Relaxed structures: TiRu2Al

One point defect at a time was put into TiRu2Al: Ru vacancy; Al-on-Ru antisite; Ti-on-Ru antisite. The perfect cell has 32 atoms. Its lattice was held, and the atoms relaxed.

A neutral Ru vacancy in TiRu2Al (Fm-3m), 32-atom cell, relaxed in r2SCAN (VASP):
{"group": "F-43m", "cell": {"a": 12.113}, "sites": [["Al", "16e", 0.1243, 0.1243, 0.1243], ["Al", "16e", 0.1246, 0.1246, 0.6246], ["Ru", "4a", 0, 0, 0], ["Ru", "4b", 0, 0, 0.5], ["Ru", "4c", 0.25, 0.25, 0.25], ["Ru", "24f", 0, 0, 0.2499], ["Ru", "24g", 0, 0.25, 0.25], ["Ti", "16e", 0.1245, 0.1245, 0.3755], ["Ti", "16e", 0.126, 0.126, 0.874]]}

A neutral Ru vacancy in TiRu2Al (Fm-3m), 32-atom cell, relaxed in LDA (Quantum ESPRESSO):
{"group": "F-43m", "cell": {"a": 11.959}, "sites": [["Al", "16e", 0.1242, 0.1242, 0.1242], ["Al", "16e", 0.1259, 0.1259, 0.6259], ["Ru", "4a", 0, 0, 0], ["Ru", "4b", 0, 0, 0.5], ["Ru", "4c", 0.25, 0.25, 0.25], ["Ru", "24f", 0, 0, 0.2499], ["Ru", "24g", 0.0005, 0.25, 0.25], ["Ti", "16e", 0.1244, 0.1244, 0.3756], ["Ti", "16e", 0.1265, 0.1265, 0.8735]]}

A neutral Al-on-Ru antisite in TiRu2Al (Fm-3m), 32-atom cell, relaxed in r2SCAN (VASP):
{"group": "F-43m", "cell": {"a": 12.113}, "sites": [["Al", "4d", 0.25, 0.25, 0.75], ["Al", "16e", 0.1215, 0.1215, 0.6215], ["Al", "16e", 0.126, 0.126, 0.126], ["Ru", "4a", 0, 0, 0], ["Ru", "4b", 0, 0, 0.5], ["Ru", "4c", 0.25, 0.25, 0.25], ["Ru", "24f", 0, 0, 0.2501], ["Ru", "24g", 0.0046, 0.25, 0.75], ["Ti", "16e", 0.1206, 0.1206, 0.8794], ["Ti", "16e", 0.1248, 0.1248, 0.3752]]}

A neutral Al-on-Ru antisite in TiRu2Al (Fm-3m), 32-atom cell, relaxed in LDA (Quantum ESPRESSO):
{"group": "F-43m", "cell": {"a": 11.959}, "sites": [["Al", "4d", 0.25, 0.25, 0.75], ["Al", "16e", 0.1217, 0.1217, 0.6217], ["Al", "16e", 0.1259, 0.1259, 0.1259], ["Ru", "4a", 0, 0, 0], ["Ru", "4b", 0, 0, 0.5], ["Ru", "4c", 0.25, 0.25, 0.25], ["Ru", "24f", 0, 0, 0.25], ["Ru", "24g", 0.0044, 0.25, 0.75], ["Ti", "16e", 0.1209, 0.1209, 0.8791], ["Ti", "16e", 0.1249, 0.1249, 0.3751]]}

A neutral Ti-on-Ru antisite in TiRu2Al (Fm-3m), 32-atom cell, relaxed in r2SCAN (VASP):
{"group": "F-43m", "cell": {"a": 12.113}, "sites": [["Al", "16e", 0.1209, 0.1209, 0.6209], ["Al", "16e", 0.1265, 0.1265, 0.1265], ["Ru", "4a", 0, 0, 0], ["Ru", "4b", 0, 0, 0.5], ["Ru", "4c", 0.25, 0.25, 0.25], ["Ru", "24f", 0, 0, 0.2495], ["Ru", "24g", 0.0058, 0.25, 0.75], ["Ti", "4d", 0.25, 0.25, 0.75], ["Ti", "16e", 0.1205, 0.1205, 0.8795], ["Ti", "16e", 0.1255, 0.1255, 0.3745]]}

A neutral Ti-on-Ru antisite in TiRu2Al (Fm-3m), 32-atom cell, relaxed in LDA (Quantum ESPRESSO):
{"group": "F-43m", "cell": {"a": 11.959}, "sites": [["Al", "16e", 0.1213, 0.1213, 0.6213], ["Al", "16e", 0.1264, 0.1264, 0.1264], ["Ru", "4a", 0, 0, 0], ["Ru", "4b", 0, 0, 0.5], ["Ru", "4c", 0.25, 0.25, 0.25], ["Ru", "24f", 0, 0, 0.2494], ["Ru", "24g", 0.0054, 0.25, 0.75], ["Ti", "4d", 0.25, 0.25, 0.75], ["Ti", "16e", 0.1209, 0.1209, 0.8791], ["Ti", "16e", 0.1254, 0.1254, 0.3746]]}
